Pb2Cd2SeTe3 (Pmm2)

The starting structure is that of PbTe (Fm-3m), with 1/2 of the Pb replaced by Cd and 1/4 of the Te replaced by Se in one ordered arrangement.

Structure relaxed by r2SCAN in the program VASP. Also run on that structure: the hybrid HSE06 (VASP). Relaxed separately: PBEsol (VASP) and the machine-learned potential PET-MAD-S 1.6.

Computing times, on virtual CPUs of a shared Intel Xeon server
Method | k-points | One run
r2SCAN (VASP) | 9×6×5 | not given
r2SCAN (GPAW) | 9×6×5 | 4.8 min on 8 CPUs
PBEsol (VASP) | 9×6×5 | not given
revTPSS (VASP) | 9×6×5 | not given
TASK (GPAW) | 9×6×5 | 4 min on 6 CPUs
HSE06 (VASP) | 5×4×3 | not given
PET-MAD-S 1.6 | n/a | under 1 s on 1 CPU
One run is the wall time to compute the 8-atom cell from scratch, at fixed geometry with those k-points, plus any analysis of its bands, orbitals and charges, which differs between methods.

A machine-learned potential finds that this structure, once disturbed, distorts and gains at least 7 meV per atom. Spin-orbit coupling is left out of the properties listed below, though the crystal holds Pb and Te.

The crystal is orthorhombic (Pmm2). Its primitive cell in extended XYZ format, in Å:
8
Lattice="4.3845 0 0 0 6.2756 0 0 0 8.7691" pbc="T T T"
Se 2.192 3.138 6.777
Cd 2.192 0 2.164
Cd 0 3.138 8.647
Te 0 0 0.127
Te 0 0 4.232
Te 2.192 3.138 2.074
Pb 0 3.138 4.443
Pb 2.192 0 6.613

Property | Method and value
Band gap (eV) | r2SCAN gives 0.06, HSE06 gives 0.26, PBEsol gives 0.00
Formation energy (eV/atom) | r2SCAN gives −0.480, PBEsol gives −0.339, PET-MAD-S 1.6 gives −0.497
Volume per atom (Å³) | r2SCAN gives 30.16, PBEsol gives 28.94, PET-MAD-S 1.6 gives 30.28

At 0 K, PET-MAD-S 1.6 finds it unstable, with imaginary vibration at the zone centre (down to 33i cm⁻¹).